Relaxed structures: Hf2ReS3Se3

Biaxial strain was applied to Hf2ReS3Se3 in the (001) plane. Positive strain is tensile. Indices refer to the conventional cell of the ordered crystal (Cm). The atoms and the rest of the lattice relaxed, so that the only stress is the imposed one.

Hf2ReS3Se3 (Cm), relaxed in HSE06+D3(BJ):
{"group": "Cm", "cell": {"a": 12.382, "b": 3.376, "c": 9.994, "beta": 118.64}, "sites": [["Hf", "2a", 0.1609, 0.5, 0.3261], ["Hf", "2a", 0.343, 0, 0.6694], ["Re", "2a", 0.4987, 0.5, 0.0009], ["S", "2a", 0.0616, 0.5, 0.8814], ["S", "2a", 0.1696, 0.5, 0.5852], ["S", "2a", 0.3937, 0.5, 0.5214], ["Se", "2a", 0.2259, 0, 0.1802], ["Se", "2a", 0.3299, 0, 0.9274], ["Se", "2a", 0.4808, 0.5, 0.2419]]}

Hf2ReS3Se3 (Cm), -0.5% biaxial strain in the (001) plane, relaxed in r2SCAN+D3(BJ):
{"group": "Cm", "cell": {"a": 12.806, "b": 3.406, "c": 10.228, "beta": 119.52}, "sites": [["Hf", "2a", 0.1628, 0.5, 0.3271], ["Hf", "2a", 0.3415, 0, 0.6695], ["Re", "2a", 0.4986, 0.5, 0.0005], ["S", "2a", 0.0565, 0.5, 0.8805], ["S", "2a", 0.1722, 0.5, 0.5828], ["S", "2a", 0.3904, 0.5, 0.5247], ["Se", "2a", 0.2227, 0, 0.1814], ["Se", "2a", 0.3329, 0, 0.9262], ["Se", "2a", 0.4864, 0.5, 0.2414]]}

Hf2ReS3Se3 (Cm), -0.5% biaxial strain in the (001) plane, relaxed in rVV10:
{"group": "Cm", "cell": {"a": 12.809, "b": 3.456, "c": 10.293, "beta": 118.86}, "sites": [["Hf", "2a", 0.157, 0.5, 0.3307], ["Hf", "2a", 0.3377, 0, 0.6718], ["Re", "2a", 0.002, 0, 0.0003], ["S", "2a", 0.1078, 0, 0.4766], ["S", "2a", 0.3278, 0, 0.4155], ["S", "2a", 0.4419, 0, 0.1208], ["Se", "2a", 0.0159, 0, 0.757], ["Se", "2a", 0.1703, 0.5, 0.0746], ["Se", "2a", 0.2758, 0.5, 0.8187]]}

Hf2ReS3Se3 (Cm), -0.5% biaxial strain in the (001) plane, relaxed in HSE06+D3(BJ):
{"group": "Cm", "cell": {"a": 12.321, "b": 3.359, "c": 9.989, "beta": 118.43}, "sites": [["Hf", "2a", 0.1612, 0.5, 0.3265], ["Hf", "2a", 0.3431, 0, 0.6697], ["Re", "2a", 0.4987, 0.5, 0.0011], ["S", "2a", 0.0622, 0.5, 0.8812], ["S", "2a", 0.169, 0.5, 0.5853], ["S", "2a", 0.3943, 0.5, 0.5212], ["Se", "2a", 0.2264, 0, 0.1799], ["Se", "2a", 0.3289, 0, 0.9272], ["Se", "2a", 0.4802, 0.5, 0.242]]}

Hf2ReS3Se3 (Cm), +0.5% biaxial strain in the (001) plane, relaxed in r2SCAN+D3(BJ):
{"group": "Cm", "cell": {"a": 12.934, "b": 3.44, "c": 10.226, "beta": 119.86}, "sites": [["Hf", "2a", 0.1624, 0.5, 0.3265], ["Hf", "2a", 0.3413, 0, 0.669], ["Re", "2a", 0.4985, 0.5, 0.0002], ["S", "2a", 0.0552, 0.5, 0.8806], ["S", "2a", 0.1736, 0.5, 0.583], ["S", "2a", 0.389, 0.5, 0.5247], ["Se", "2a", 0.2213, 0, 0.1814], ["Se", "2a", 0.3348, 0, 0.927], ["Se", "2a", 0.4878, 0.5, 0.2417]]}

Hf2ReS3Se3 (Cm), +0.5% biaxial strain in the (001) plane, relaxed in rVV10:
{"group": "Cm", "cell": {"a": 12.938, "b": 3.49, "c": 10.278, "beta": 119.16}, "sites": [["Hf", "2a", 0.1617, 0.5, 0.3276], ["Hf", "2a", 0.343, 0, 0.6687], ["Re", "2a", 0.4979, 0.5, 0.9994], ["S", "2a", 0.0569, 0.5, 0.8791], ["S", "2a", 0.1738, 0.5, 0.585], ["S", "2a", 0.3908, 0.5, 0.5231], ["Se", "2a", 0.2228, 0, 0.1813], ["Se", "2a", 0.3318, 0, 0.9263], ["Se", "2a", 0.4854, 0.5, 0.2435]]}

Hf2ReS3Se3 (Cm), +0.5% biaxial strain in the (001) plane, relaxed in HSE06+D3(BJ):
{"group": "Cm", "cell": {"a": 12.445, "b": 3.393, "c": 9.99, "beta": 118.81}, "sites": [["Hf", "2a", 0.1572, 0.5, 0.3309], ["Hf", "2a", 0.3393, 0, 0.6743], ["Re", "2a", 0.0013, 0, 0.9992], ["S", "2a", 0.107, 0, 0.4786], ["S", "2a", 0.3297, 0, 0.4147], ["S", "2a", 0.4391, 0, 0.1186], ["Se", "2a", 0.0185, 0, 0.7578], ["Se", "2a", 0.1691, 0.5, 0.0721], ["Se", "2a", 0.2748, 0.5, 0.8198]]}

Hf2ReS3Se3 (Cm), +1% biaxial strain in the (001) plane, relaxed in r2SCAN+D3(BJ):
{"group": "Cm", "cell": {"a": 12.999, "b": 3.457, "c": 10.224, "beta": 120.02}, "sites": [["Hf", "2a", 0.1622, 0.5, 0.3263], ["Hf", "2a", 0.3412, 0, 0.6687], ["Re", "2a", 0.4985, 0.5, 0], ["S", "2a", 0.0546, 0.5, 0.8805], ["S", "2a", 0.1743, 0.5, 0.5832], ["S", "2a", 0.3883, 0.5, 0.5246], ["Se", "2a", 0.2206, 0, 0.1813], ["Se", "2a", 0.3357, 0, 0.9274], ["Se", "2a", 0.4886, 0.5, 0.242]]}

Hf2ReS3Se3 (Cm), +1% biaxial strain in the (001) plane, relaxed in rVV10:
{"group": "Cm", "cell": {"a": 13.002, "b": 3.508, "c": 10.268, "beta": 119.29}, "sites": [["Hf", "2a", 0.1613, 0.5, 0.3273], ["Hf", "2a", 0.343, 0, 0.6683], ["Re", "2a", 0.4979, 0.5, 0.9993], ["S", "2a", 0.0563, 0.5, 0.879], ["S", "2a", 0.1746, 0.5, 0.5853], ["S", "2a", 0.39, 0.5, 0.5228], ["Se", "2a", 0.222, 0, 0.1813], ["Se", "2a", 0.3328, 0, 0.9268], ["Se", "2a", 0.486, 0.5, 0.2439]]}

Hf2ReS3Se3 (Cm), +1% biaxial strain in the (001) plane, relaxed in HSE06+D3(BJ):
{"group": "Cm", "cell": {"a": 12.507, "b": 3.41, "c": 9.988, "beta": 118.98}, "sites": [["Hf", "2a", 0.1605, 0.5, 0.3254], ["Hf", "2a", 0.3427, 0, 0.6688], ["Re", "2a", 0.4987, 0.5, 0.0007], ["S", "2a", 0.0603, 0.5, 0.8815], ["S", "2a", 0.1709, 0.5, 0.5854], ["S", "2a", 0.3923, 0.5, 0.5214], ["Se", "2a", 0.2246, 0, 0.1803], ["Se", "2a", 0.3319, 0, 0.9283], ["Se", "2a", 0.4821, 0.5, 0.2423]]}

Hf2ReS3Se3 (Cm), +1% biaxial strain in the (001) plane, other dimensions held, relaxed in r2SCAN+D3(BJ):
{"group": "Cm", "cell": {"a": 12.999, "b": 3.457, "c": 10.252, "beta": 119.94}, "sites": [["Hf", "2a", 0.1625, 0.5, 0.3265], ["Hf", "2a", 0.3411, 0, 0.6689], ["Re", "2a", 0.4985, 0.5, 0.0001], ["S", "2a", 0.0544, 0.5, 0.8807], ["S", "2a", 0.1743, 0.5, 0.583], ["S", "2a", 0.3883, 0.5, 0.5248], ["Se", "2a", 0.2204, 0, 0.1813], ["Se", "2a", 0.3357, 0, 0.9272], ["Se", "2a", 0.4887, 0.5, 0.2416]]}

Hf2ReS3Se3 (Cm), +1% biaxial strain in the (001) plane, other dimensions held, relaxed in rVV10:
{"group": "Cm", "cell": {"a": 13.002, "b": 3.508, "c": 10.311, "beta": 119.26}, "sites": [["Hf", "2a", 0.1572, 0.5, 0.3315], ["Hf", "2a", 0.3382, 0, 0.6725], ["Re", "2a", 0.0021, 0, 0.0006], ["S", "2a", 0.1099, 0, 0.4766], ["S", "2a", 0.3256, 0, 0.4153], ["S", "2a", 0.4439, 0, 0.1207], ["Se", "2a", 0.0138, 0, 0.7568], ["Se", "2a", 0.1673, 0.5, 0.0735], ["Se", "2a", 0.278, 0.5, 0.8187]]}

Hf2ReS3Se3 (Cm), +1% biaxial strain in the (001) plane, other dimensions held, relaxed in HSE06+D3(BJ):
{"group": "Cm", "cell": {"a": 12.507, "b": 3.41, "c": 10.012, "beta": 118.85}, "sites": [["Hf", "2a", 0.1607, 0.5, 0.3256], ["Hf", "2a", 0.3427, 0, 0.6689], ["Re", "2a", 0.4987, 0.5, 0.0008], ["S", "2a", 0.0601, 0.5, 0.8815], ["S", "2a", 0.171, 0.5, 0.5853], ["S", "2a", 0.3922, 0.5, 0.5214], ["Se", "2a", 0.2243, 0, 0.1801], ["Se", "2a", 0.332, 0, 0.9283], ["Se", "2a", 0.4822, 0.5, 0.2421]]}
